Pb5Ge2S5Se2 (R3m)

Pb5Ge2S5Se2 was modelled from Pb5Sn2S5Se2 (R3m; itself made from PbS by substitution) by replacing Sn by Ge.

How was it computed?
Our DFT code relaxed the cell in HSE06, with our DFT code's soft PAW datasets, plane waves to 420 eV, Gaussian smearing of 0.02 eV. That geometry also served for G0W0@r2SCAN (VASP).

Computing times, on virtual CPUs of a shared AMD EPYC server
Method | k-points | One run
HSE06 (our DFT code) | 7×7×7 | 1.8 min on 16 CPUs
r2SCAN (our DFT code) | 7×7×7 | 2.9 min on 2 CPUs
SCAN+rVV10 (VASP) | 7×7×7 | not given
LAK (VASP) | 7×7×7 | not given
LC-ωPBE+SOC (our DFT code) | 4×4×4 | 10 min on 16 CPUs
G0W0@r2SCAN (VASP) | 4×4×4 | not given
One run is the wall time to compute the 14-atom cell from scratch, at fixed geometry with those k-points, plus any analysis of its bands, orbitals and charges, which differs between methods.

A machine-learned potential finds that this structure, once disturbed, distorts and gains at least 8 meV per atom. The G0W0@r2SCAN gap is rough, as its basis and k-mesh aren't fully converged. Spin-orbit coupling is left out of the properties listed below, though the crystal holds Pb. The formation energy's elemental references include the S8 molecule.

What does the calculation predict?
Band gap (eV): HSE06 gives 0.81, G0W0@r2SCAN gives 0.62
Formation energy (eV/atom): HSE06 gives −0.437
Volume per atom (Å³): HSE06 gives 25.62

In HSE06 the gap is direct. LC-ωPBE typically makes a semiconductor's gap 4.5 eV too wide. The hybrid LC-ωPBE+SOC in our DFT code disagrees on the band gap, giving 4.22 eV. PBEsol in our DFT code disagrees on the band gap, giving 0.07 eV.

What is known of its stability?
The polar vibrations of monochalcogenides of Ge, Sn or Pb are sensitive to the pseudopotential, the basis and, with a narrow gap or none, the k-mesh. Under one functional, two programs can differ on them by tens of cm⁻¹, and even on whether the cell is stable, so a difference between methods needn't come from the functional. At 0 K, PBEsol in our DFT code finds it unstable, with imaginary vibration at the zone centre (down to 62i cm⁻¹).

Where are the atoms?
The crystal is trigonal, R3m (No. 160, hexagonal axes), with a = 4.134 Å, c = 72.716 Å. Its sites are S 3a (0, 0, 0.0682), 3a (0, 0, 0.7839), 3a (0, 0, 0.4997), 3a (0, 0, 0.2155), 3a (0, 0, 0.9313); Se 3a (0, 0, 0.3506), 3a (0, 0, 0.6402); Ge 3a (0, 0, 0.9982), 3a (0, 0, 0.2879); Pb 3a (0, 0, 0.7133), 3a (0, 0, 0.4291), 3a (0, 0, 0.1449), 3a (0, 0, 0.8607), 3a (0, 0, 0.5765).